Pb5Bi2OSe (P4/mmm)

Pb5Bi2OSe was derived from Ba5Bi2OSe (P4/mmm) by replacing Ba by Pb.

We optimised the atoms and lattice with plane-wave r2SCAN in VASP, keeping the symmetry. For comparison we relaxed it with PBEsol (VASP), the machine-learned potential MACE-MPA-0 and SG4 (VASP).

Computing times, on virtual CPUs of a shared Intel Xeon server
Method | k-points | One run
r2SCAN (VASP) | 6×6×3 | 3 min on 4 CPUs
PBEsol (VASP) | 6×6×3 | 3.6 min on 1 CPU
SG4 (VASP) | 6×6×3 | 2 min on 2 CPUs
LAK (VASP) | 6×6×3 | 10 min on 2 CPUs
HSE06 (VASP) | 4×4×2 | 15 min on 16 CPUs
HSE03 (VASP) | 4×4×2 | 15 min on 16 CPUs
MACE-MPA-0 | n/a | under 1 s on 1 CPU
One run is the wall time to compute the 9-atom cell from scratch, at fixed geometry with those k-points, plus any analysis of its bands, orbitals and charges, which differs between methods.

A machine-learned potential finds that this structure, once disturbed, distorts and gains at least 31 meV per atom. SG4 is a GGA for solids, built on the semiclassical atom's expansion to fourth order. The density of states is a broadened average over interpolated bands, and can be 20% or more from the value at the Fermi level itself.

The crystal is tetragonal (P4/mmm). Its primitive cell in POSCAR format:
Pb5Bi2OSe
1.0
4.8564 0 0
0 4.8564 0
0 0 11.478
O Se Pb Bi
1 1 5 2
Direct
0.5 0.5 0.5
0.5 0.5 0
0 0 0
0 0.5 0.5
0.5 0 0.5
0.5 0.5 0.2566
0.5 0.5 0.7434
0 0 0.2855
0 0 0.7145

Formation energy (eV/atom): r2SCAN gives −0.311, PBEsol gives −0.255, MACE-MPA-0 gives −0.283
Volume per atom (Å³): r2SCAN gives 30.08, PBEsol gives 29.09, MACE-MPA-0 gives 30.31, SG4 gives 28.93
Bulk modulus (GPa): r2SCAN gives 50, PBEsol gives 52, MACE-MPA-0 gives 45, SG4 gives 52
Density of states at E_F (states/eV per atom): r2SCAN gives 0.19, PBEsol gives 0.24, SG4 gives 0.25
Shear modulus (GPa): r2SCAN gives 20, PBEsol gives 17, MACE-MPA-0 gives 14, SG4 gives 16
Debye temperature from elasticity (K): r2SCAN gives 155, PBEsol gives 145, MACE-MPA-0 gives 132, SG4 gives 141

It has no band gap in r2SCAN, and the states at the Fermi level are mainly Bi p and Pb p.

At 0 K, MACE-MPA-0 finds it unstable, with imaginary vibration at the zone centre (down to 130i cm⁻¹).